Orthorhombic LiSbTe2 from first principles

LiSbTe2 was modelled from LiSbSe2 (R-3m; itself made from MgS by substitution) by replacing Se by Te, then rearranging the Li and Sb atoms into a pattern of space group Imma.

Method
VASP relaxed the cell in PBEsol, with PBE PAW potentials (Li_sv, Sb, Te), a 520 eV cutoff, Gaussian smearing of 0.1 eV. A copy was also relaxed with the machine-learned potential PET-OMat-S.

Computing times, on virtual CPUs of a shared server
Method | k-points | One run
PBEsol (VASP) | 5×5×5 | 3.5 min on 4 CPUs
PET-OMat-S | n/a | under 1 s on 1 CPU
One run is the wall time to compute the 16-atom cell from scratch, at fixed geometry with those k-points, plus any analysis of its bands, orbitals and charges, which differs between methods.

A machine-learned potential finds that this structure, once disturbed, distorts and gains at least 6 meV per atom. The density of states is a broadened average over interpolated bands, and can be 20% or more from the value at the Fermi level itself. The orbitals' densities at the program's own Fermi level add up to more than the PBEsol density of states. Two such values in three are over 10% too low, and some by half.

Properties
Method | Formation energy (eV/atom) | Volume per atom (Å³) | Bulk modulus (GPa) | Density of states within 0.4 eV of E_F (states/eV per atom)
PBEsol | −0.415 | 27.32 | n/a | 0.23
PET-OMat-S | −0.423 | 28.55 | 41 | n/a

It has no band gap in PBEsol, and the states at the Fermi level are mainly Te p and Sb p.

Experiment
A sample of this composition has been made, with a cell that fits Fm-3m (Evain et al., 1992).

Stability
At 0 K, PET-OMat-S finds it unstable, with imaginary vibration at the zone centre (down to 57i cm⁻¹). In PBEsol another ordering, of space group Fd-3m, lies 31 meV/atom lower.

Structure
The crystal is orthorhombic, Imma (No. 74), with a = 8.510 Å, b = 12.107 Å, c = 8.484 Å. Its sites are Li 4d (1/4, 1/4, 3/4), 4a (0, 0, 0); Sb 4b (0, 0, 1/2), 4c (1/4, 1/4, 1/4); Te 8g (1/4, 0.0020, 3/4), 4e (0, 3/4, 0.006), 4e (0, 1/4, 0.510).